Relaxed structures: ScCu3

Films of ScCu3 with (100) faces were cut to different thicknesses. Each has the bulk's composition, and bare surfaces. The in-plane lattice was held at the bulk's, and all atoms relaxed.

ScCu3 (I4/mmm), relaxed in PBE (GPAW):
{"group": "I4/mmm", "cell": {"a": 3.941, "c": 7.432}, "sites": [["Cu", "2b", 0, 0, 0.5], ["Cu", "4d", 0, 0.5, 0.25], ["Sc", "2a", 0, 0, 0]]}

The (100) surface of ScCu3 (I4/mmm), 3.9 Å film, relaxed in PBE (GPAW):
8
Lattice="7.4316 0 0 0 3.9411 0 0 0 14.971" pbc="T T F"
Sc 3.716 1.971 6.245
Cu 1.635 0 6.682
Cu 5.797 0 6.682
Cu 0 1.971 6.829
Cu 3.716 0 8.142
Cu 2.081 1.971 8.289
Cu 5.351 1.971 8.289
Sc 0 0 8.726

The (100) surface of ScCu3 (I4/mmm), 5.9 Å film, relaxed in PBE (GPAW):
12
Lattice="7.4316 0 0 0 3.9411 0 0 0 16.942" pbc="T T F"
Sc 3.716 1.971 6.382
Cu 0 1.971 6.584
Cu 1.85 0 6.651
Cu 5.581 0 6.651
Sc 0 0 8.471
Cu 3.716 0 8.471
Cu 1.955 1.971 8.471
Cu 5.476 1.971 8.471
Cu 1.85 0 10.291
Cu 5.581 0 10.291
Cu 0 1.971 10.358
Sc 3.716 1.971 10.56

The (100) surface of ScCu3 (I4/mmm), 7.9 Å film, relaxed in PBE (GPAW):
16
Lattice="7.4316 0 0 0 3.9411 0 0 0 18.9131" pbc="T T F"
Sc 3.716 1.971 6.366
Cu 1.799 0 6.621
Cu 5.633 0 6.621
Cu 0 1.971 6.602
Cu 3.716 0 8.375
Cu 1.905 1.971 8.408
Cu 5.526 1.971 8.408
Sc 0 0 8.524
Sc 3.716 1.971 10.389
Cu 1.81 0 10.505
Cu 5.621 0 10.505
Cu 0 1.971 10.539
Cu 3.716 0 12.311
Cu 1.917 1.971 12.292
Cu 5.515 1.971 12.292
Sc 0 0 12.547
